Relaxed structures: LiAcSbH

One point defect at a time was put into LiAcSbH: H vacancy; Sb vacancy; O interstitial. The perfect cell has 32 atoms. Its lattice was held, and the atoms relaxed.

LiAcSbH (P3m1), relaxed in r2SCAN:
{"group": "P3m1", "cell": {"a": 4.598, "c": 4.643}, "sites": [["Ac", "1b", "1/3", "2/3", 0.5323], ["H", "1a", 0, 0, 0.5632], ["Li", "1a", 0, 0, 0.9942], ["Sb", "1c", "2/3", "1/3", 0.042]]}

A neutral H vacancy in LiAcSbH (P3m1), 32-atom cell, spin-polarized, relaxed in r2SCAN:
{"group": "P3m1", "cell": {"a": 9.196, "c": 9.286}, "sites": [["Ac", "1b", "1/3", "2/3", 0.2649], ["Ac", "1b", "1/3", "2/3", 0.765], ["Ac", "3d", 0.3284, 0.1642, 0.7663], ["Ac", "3d", 0.3309, 0.1654, 0.2662], ["H", "1c", "2/3", "1/3", 0.2682], ["H", "3d", 0.1664, 0.3328, 0.7812], ["H", "3d", 0.1667, 0.3334, 0.2808], ["Li", "1c", "2/3", "1/3", 0.034], ["Li", "1c", "2/3", "1/3", 0.4964], ["Li", "3d", 0.1671, 0.3342, 0.9977], ["Li", "3d", 0.1672, 0.3344, 0.497], ["Sb", "1a", 0, 0, 0.0218], ["Sb", "1a", 0, 0, 0.5197], ["Sb", "3d", 0.5007, 0.0014, 0.0177], ["Sb", "3d", 0.5008, 0.0016, 0.5208]]}

A neutral H vacancy in LiAcSbH (P3m1), 32-atom cell, spin-polarized, relaxed in PBEsol (doubtful):
{"group": "P3m1", "cell": {"a": 9.113, "c": 9.014}, "sites": [["Ac", "1c", "2/3", "1/3", 0.2342], ["Ac", "1c", "2/3", "1/3", 0.7343], ["Ac", "3d", 0.1683, 0.3366, 0.7338], ["Ac", "3d", 0.1713, 0.3425, 0.2338], ["H", "1a", 0, 0, 0.7333], ["H", "3d", 0.5001, 0.0002, 0.2278], ["H", "3d", 0.5007, 0.0015, 0.7284], ["Li", "1a", 0, 0, 0.5082], ["Li", "1a", 0, 0, 0.96], ["Li", "3d", 0.5007, 0.0014, 0.9894], ["Li", "3d", 0.5008, 0.0015, 0.4916], ["Sb", "1b", "1/3", "2/3", 0.4846], ["Sb", "1b", "1/3", "2/3", 0.9801], ["Sb", "3d", 0.3304, 0.1652, 0.4803], ["Sb", "3d", 0.3304, 0.1652, 0.9854]]}

A neutral Sb vacancy in LiAcSbH (P3m1), 32-atom cell, spin-polarized, relaxed in r2SCAN:
{"group": "P3m1", "cell": {"a": 9.196, "c": 9.286}, "sites": [["Ac", "1b", "1/3", "2/3", 0.2726], ["Ac", "1b", "1/3", "2/3", 0.759], ["Ac", "3d", 0.336, 0.168, 0.2646], ["Ac", "3d", 0.343, 0.1715, 0.7672], ["H", "1c", "2/3", "1/3", 0.2753], ["H", "1c", "2/3", "1/3", 0.7887], ["H", "3d", 0.1568, 0.3135, 0.2963], ["H", "3d", 0.1616, 0.3232, 0.7642], ["Li", "1c", "2/3", "1/3", 0.0076], ["Li", "1c", "2/3", "1/3", 0.492], ["Li", "3d", 0.1522, 0.3043, 0.5101], ["Li", "3d", 0.1661, 0.3322, 0.9897], ["Sb", "1a", 0, 0, 0.0183], ["Sb", "3d", 0.0003, 0.5001, 0.5192], ["Sb", "3d", 0.004, 0.502, 0.0203]]}

A neutral Sb vacancy in LiAcSbH (P3m1), 32-atom cell, spin-polarized, relaxed in PBEsol:
{"group": "P3m1", "cell": {"a": 9.113, "c": 9.014}, "sites": [["Ac", "1b", "1/3", "2/3", 0.24], ["Ac", "1b", "1/3", "2/3", 0.7279], ["Ac", "3d", 0.3379, 0.1689, 0.7353], ["Ac", "3d", 0.3417, 0.1709, 0.2322], ["H", "1c", "2/3", "1/3", 0.2233], ["H", "1c", "2/3", "1/3", 0.7318], ["H", "3d", 0.1597, 0.3194, 0.7116], ["H", "3d", 0.1616, 0.3231, 0.2415], ["Li", "1c", "2/3", "1/3", 0.4937], ["Li", "1c", "2/3", "1/3", 0.9852], ["Li", "3d", 0.1531, 0.3061, 0.4857], ["Li", "3d", 0.1662, 0.3325, 0.9984], ["Sb", "1a", 0, 0, 0.9824], ["Sb", "3d", 0.0006, 0.5003, 0.4825], ["Sb", "3d", 0.0026, 0.5013, 0.9819]]}

A neutral O interstitial in LiAcSbH (P3m1), 32-atom cell, relaxed in r2SCAN:
33
Lattice="0 0 9.286 9.1959 0 0 -4.598 7.9639 0" pbc="T T T"
Li -2.278 3.986 0.065
H 0.049 7.952 1.944
O -2.249 3.97 1.99
H 2.344 3.962 1.986
H -4.544 7.96 1.986
Ac 4.618 2.592 2.095
Ac 0.019 2.661 2.145
Ac 2.349 6.624 2.124
Ac -2.22 6.676 2.095
H 6.615 4.162 2.887
Sb 2.352 1.313 4.406
Sb 6.944 1.304 4.433
Sb 0.058 5.306 4.433
Sb 4.696 5.27 4.399
Li 2.363 3.969 4.628
Li -4.54 7.94 4.628
Li 0.049 7.952 4.681
Li -2.205 3.944 4.93
H 2.361 3.953 6.617
H -4.528 7.95 6.617
H -2.24 3.965 6.733
H 0.032 7.962 6.668
Ac 0.073 2.629 6.796
Ac 4.637 2.64 6.791
Ac -2.252 6.635 6.791
Ac 2.359 6.619 6.771
Sb 6.949 1.295 9.02
Sb 0.069 5.306 9.02
Sb 4.614 5.316 9.016
Sb 2.343 1.318 9.05
Li 0.062 7.945 9.196
Li 2.341 3.976 9.284
Li -4.557 7.955 9.284

A neutral O interstitial in LiAcSbH (P3m1), 32-atom cell, relaxed in PBEsol:
33
Lattice="0 0 9.0136 9.1126 0 0 -4.5563 7.8918 0" pbc="T T T"
Li -2.256 3.95 0.02
Ac 4.585 2.551 2.032
O -2.234 3.937 1.961
H 2.324 3.92 2
Ac -2.181 6.616 2.032
H -4.497 7.89 2
H 0.06 7.874 1.951
Ac 0.003 2.645 2.089
Ac 2.327 6.565 2.058
H 6.404 4.211 2.799
Sb 2.333 1.3 4.299
Sb 6.883 1.281 4.327
Sb 4.659 5.218 4.284
Sb 0.069 5.261 4.327
Li 2.346 3.931 4.392
Li -4.495 7.865 4.392
Li 0.052 7.878 4.476
Li -2.169 3.899 4.748
H 2.345 3.918 6.479
H -4.485 7.873 6.479
H 0.04 7.885 6.548
Ac 0.078 2.602 6.595
Ac 4.6 2.618 6.591
H -2.215 3.926 6.582
Ac -2.231 6.57 6.591
Ac 2.349 6.552 6.567
Sb 2.324 1.305 8.805
Sb 6.89 1.277 8.77
Sb 0.075 5.257 8.77
Sb 4.575 5.267 8.77
Li 0.063 7.872 8.806
Li 2.325 3.935 8.94
Li -4.509 7.881 8.94
